Relaxed structures: Sn2GeSi3N8

A uniaxial stress strained Sn2GeSi3N8 along [001]. Positive strain is tensile. Indices refer to the conventional cell of the ordered crystal (Pm). The atoms and the rest of the lattice relaxed, so that the only stress is the imposed one.

Sn2GeSi3N8 (Pm), relaxed in PBE (GPAW):
{"group": "Pm", "cell": {"a": 8.113, "b": 3.116, "c": 8.175, "beta": 118.69}, "sites": [["Ge", "1a", 0.1569, 0, 0.7536], ["N", "1a", 0.3127, 0, 0.646], ["N", "1a", 0.3423, 0, 0.002], ["N", "1a", 0.6997, 0, 0.645], ["N", "1a", 0.9702, 0, 0.3101], ["N", "1b", 0.0152, 0.5, 0.7038], ["N", "1b", 0.2766, 0.5, 0.336], ["N", "1b", 0.6928, 0.5, 0.3487], ["N", "1b", 0.7036, 0.5, 0.0064], ["Si", "1a", 0.2162, 0, 0.4041], ["Si", "1b", 0.7696, 0.5, 0.5876], ["Si", "1b", 0.8401, 0.5, 0.2477], ["Sn", "1a", 0.5946, 0, 0.8334], ["Sn", "1b", 0.4097, 0.5, 0.1757]]}

Sn2GeSi3N8 (Pm), -1.2% uniaxial strain along [001], relaxed in PBE (GPAW):
{"group": "Pm", "cell": {"a": 8.077, "b": 3.118, "c": 8.126, "beta": 118.2}, "sites": [["Ge", "1a", 0.7547, 0, 0.1557], ["N", "1a", 0.0014, 0, 0.3477], ["N", "1a", 0.3079, 0, 0.9702], ["N", "1a", 0.6436, 0, 0.3097], ["N", "1a", 0.6469, 0, 0.6993], ["N", "1b", 0.0053, 0.5, 0.7024], ["N", "1b", 0.3319, 0.5, 0.2746], ["N", "1b", 0.3508, 0.5, 0.6955], ["N", "1b", 0.7086, 0.5, 0.0151], ["Si", "1a", 0.4003, 0, 0.2143], ["Si", "1b", 0.2468, 0.5, 0.841], ["Si", "1b", 0.5914, 0.5, 0.7706], ["Sn", "1a", 0.8334, 0, 0.5888], ["Sn", "1b", 0.1771, 0.5, 0.4151]]}

Sn2GeSi3N8 (Pm), -2.4% uniaxial strain along [001], relaxed in PBE (GPAW):
{"group": "Pm", "cell": {"a": 7.979, "b": 3.12, "c": 8.14, "beta": 117.72}, "sites": [["Ge", "1a", 0.7561, 0, 0.1548], ["N", "1a", 0.0009, 0, 0.3526], ["N", "1a", 0.3053, 0, 0.97], ["N", "1a", 0.6411, 0, 0.3068], ["N", "1a", 0.6491, 0, 0.6991], ["N", "1b", 0.004, 0.5, 0.7006], ["N", "1b", 0.3274, 0.5, 0.2725], ["N", "1b", 0.3531, 0.5, 0.6984], ["N", "1b", 0.7135, 0.5, 0.0153], ["Si", "1a", 0.3963, 0, 0.2123], ["Si", "1b", 0.2456, 0.5, 0.8419], ["Si", "1b", 0.5955, 0.5, 0.7718], ["Sn", "1a", 0.8334, 0, 0.583], ["Sn", "1b", 0.1787, 0.5, 0.4206]]}

Sn2GeSi3N8 (Pm), -3.6% uniaxial strain along [001], relaxed in PBE (GPAW):
{"group": "Pm", "cell": {"a": 7.88, "b": 3.122, "c": 8.155, "beta": 117.23}, "sites": [["Ge", "1a", 0.7577, 0, 0.1541], ["N", "1a", 0.0006, 0, 0.3569], ["N", "1a", 0.3021, 0, 0.9698], ["N", "1a", 0.6386, 0, 0.3038], ["N", "1a", 0.6514, 0, 0.6993], ["N", "1b", 0.0026, 0.5, 0.6983], ["N", "1b", 0.3229, 0.5, 0.2705], ["N", "1b", 0.3556, 0.5, 0.7016], ["N", "1b", 0.7186, 0.5, 0.0158], ["Si", "1a", 0.3921, 0, 0.2102], ["Si", "1b", 0.2441, 0.5, 0.8426], ["Si", "1b", 0.5998, 0.5, 0.7734], ["Sn", "1a", 0.8333, 0, 0.5774], ["Sn", "1b", 0.1807, 0.5, 0.4263]]}

Sn2GeSi3N8 (Pm), -3.6% uniaxial strain along [001], other dimensions held, relaxed in PBE (GPAW):
{"group": "Pm", "cell": {"a": 7.881, "b": 3.116, "c": 8.046, "beta": 117.82}, "sites": [["Ge", "1a", 0.7541, 0, 0.1525], ["N", "1a", 0.3074, 0, 0.9703], ["N", "1a", 0.6392, 0, 0.3058], ["N", "1a", 0.6481, 0, 0.695], ["N", "1a", 0.9985, 0, 0.3578], ["N", "1b", 0.0042, 0.5, 0.7058], ["N", "1b", 0.3226, 0.5, 0.27], ["N", "1b", 0.3544, 0.5, 0.6991], ["N", "1b", 0.7192, 0.5, 0.0148], ["Si", "1a", 0.3936, 0, 0.2126], ["Si", "1b", 0.2477, 0.5, 0.8439], ["Si", "1b", 0.5976, 0.5, 0.7693], ["Sn", "1a", 0.8365, 0, 0.5816], ["Sn", "1b", 0.1768, 0.5, 0.4214]]}
